Relaxed structures: ScAlSi2

In ScAlSi2, every Al atom was replaced by Ga or In. Each began in the structure of ScAlSi2, and the atoms and the lattice relaxed within its symmetry.

ScAlSi2 (P-3m1), relaxed in r2SCAN (our DFT code):
{"group": "P-3m1", "cell": {"a": 4.039, "c": 10.087}, "sites": [["Al", "2d", "1/3", "2/3", 0.4092], ["Sc", "2c", 0, 0, 0.1704], ["Si", "2d", "1/3", "2/3", 0.0074], ["Si", "2d", "1/3", "2/3", 0.6636]]}

ScAlSi2 (P-3m1), relaxed in N12 (VASP):
{"group": "P-3m1", "cell": {"a": 4.022, "c": 9.463}, "sites": [["Al", "2d", "1/3", "2/3", 0.4008], ["Sc", "2c", 0, 0, 0.1744], ["Si", "2d", "1/3", "2/3", 0.0021], ["Si", "2d", "1/3", "2/3", 0.6684]]}

ScAlSi2 (P-3m1), relaxed in r2SCAN+SOC (our DFT code):
{"group": "P-3m1", "cell": {"a": 4.039, "c": 10.087}, "sites": [["Al", "2d", "1/3", "2/3", 0.4092], ["Sc", "2c", 0, 0, 0.1704], ["Si", "2d", "1/3", "2/3", 0.0074], ["Si", "2d", "1/3", "2/3", 0.6636]]}

ScGaSi2 (P-3m1), relaxed in PBEsol (our DFT code):
{"group": "P-3m1", "cell": {"a": 4.133, "c": 9.375}, "sites": [["Ga", "2d", "1/3", "2/3", 0.3853], ["Sc", "2c", 0, 0, 0.1753], ["Si", "2d", "1/3", "2/3", 0.0022], ["Si", "2d", "1/3", "2/3", 0.654]]}

ScGaSi2 (P-3m1), relaxed in N12 (VASP):
{"group": "P-3m1", "cell": {"a": 4.072, "c": 9.261}, "sites": [["Ga", "2d", "1/3", "2/3", 0.3911], ["Sc", "2c", 0, 0, 0.1753], ["Si", "2d", "1/3", "2/3", 0.6633], ["Si", "2d", "1/3", "2/3", 0]]}

ScGaSi2 (P-3m1), relaxed in r2SCAN+SOC (our DFT code):
{"group": "P-3m1", "cell": {"a": 4.124, "c": 9.627}, "sites": [["Ga", "2d", "1/3", "2/3", 0.389], ["Sc", "2c", 0, 0, 0.1742], ["Si", "2d", "1/3", "2/3", 0.0031], ["Si", "2d", "1/3", "2/3", 0.6519]]}

ScGaSi2 (P-3m1), relaxed in HSE06 (our DFT code):
{"group": "P-3m1", "cell": {"a": 4.147, "c": 9.532}, "sites": [["Ga", "2d", "1/3", "2/3", 0.3887], ["Sc", "2c", 0, 0, 0.1739], ["Si", "2d", "1/3", "2/3", 0.0035], ["Si", "2d", "1/3", "2/3", 0.6542]]}

ScInSi2 (P-3m1), unstable to distortion according to a learned potential, relaxed in PBEsol (our DFT code):
{"group": "P-3m1", "cell": {"a": 4.17, "c": 10.263}, "sites": [["In", "2d", "1/3", "2/3", 0.4001], ["Sc", "2c", 0, 0, 0.1554], ["Si", "2d", "1/3", "2/3", 0.0048], ["Si", "2d", "1/3", "2/3", 0.7048]]}

ScInSi2 (P-3m1), unstable to distortion according to a learned potential, relaxed in N12 (VASP):
{"group": "P-3m1", "cell": {"a": 4.153, "c": 9.93}, "sites": [["In", "2d", "1/3", "2/3", 0.3963], ["Sc", "2c", 0, 0, 0.1572], ["Si", "2d", "1/3", "2/3", 0.7133], ["Si", "2d", "1/3", "2/3", 0.9983]]}

ScInSi2 (P-3m1), unstable to distortion according to a learned potential, relaxed in r2SCAN+SOC (our DFT code):
{"group": "P-3m1", "cell": {"a": 4.17, "c": 10.561}, "sites": [["In", "2d", "1/3", "2/3", 0.4026], ["Sc", "2c", 0, 0, 0.1563], ["Si", "2d", "1/3", "2/3", 0.0087], ["Si", "2d", "1/3", "2/3", 0.6916]]}

ScInSi2 (P-3m1), unstable to distortion according to a learned potential, relaxed in HSE06 (our DFT code):
{"group": "P-3m1", "cell": {"a": 4.18, "c": 10.47}, "sites": [["In", "2d", "1/3", "2/3", 0.4015], ["Sc", "2c", 0, 0, 0.1562], ["Si", "2d", "1/3", "2/3", 0.0096], ["Si", "2d", "1/3", "2/3", 0.6938]]}

ScInSi2 (P-3m1), held on the lattice of ScAlSi2, relaxed in r2SCAN (our DFT code):
{"group": "P-3m1", "cell": {"a": 4.039, "c": 10.089}, "sites": [["In", "2d", "1/3", "2/3", 0.4041], ["Sc", "2c", 0, 0, 0.1586], ["Si", "2d", "1/3", "2/3", 0.0068], ["Si", "2d", "1/3", "2/3", 0.6965]]}

ScInSi2 (P-3m1), held on the lattice of ScAlSi2, relaxed in PBEsol (our DFT code):
{"group": "P-3m1", "cell": {"a": 4.063, "c": 9.75}, "sites": [["In", "2d", "1/3", "2/3", 0.4012], ["Sc", "2c", 0, 0, 0.1585], ["Si", "2d", "1/3", "2/3", 0.0034], ["Si", "2d", "1/3", "2/3", 0.7045]]}

ScInSi2 (P-3m1), held on the lattice of ScAlSi2, relaxed in N12 (VASP):
{"group": "P-3m1", "cell": {"a": 4.022, "c": 9.464}, "sites": [["In", "2d", "1/3", "2/3", 0.399], ["Sc", "2c", 0, 0, 0.1613], ["Si", "2d", "1/3", "2/3", 0.0005], ["Si", "2d", "1/3", "2/3", 0.7068]]}

ScInSi2 (P-3m1), held on the lattice of ScAlSi2, relaxed in r2SCAN+SOC (our DFT code):
{"group": "P-3m1", "cell": {"a": 4.039, "c": 10.087}, "sites": [["In", "2d", "1/3", "2/3", 0.4041], ["Sc", "2c", 0, 0, 0.1587], ["Si", "2d", "1/3", "2/3", 0.0069], ["Si", "2d", "1/3", "2/3", 0.6962]]}

ScInSi2 (P-3m1), held on the lattice of ScAlSi2, relaxed in HSE06 (our DFT code):
{"group": "P-3m1", "cell": {"a": 4.038, "c": 10.042}, "sites": [["In", "2d", "1/3", "2/3", 0.4035], ["Sc", "2c", 0, 0, 0.1589], ["Si", "2d", "1/3", "2/3", 0.0077], ["Si", "2d", "1/3", "2/3", 0.6975]]}
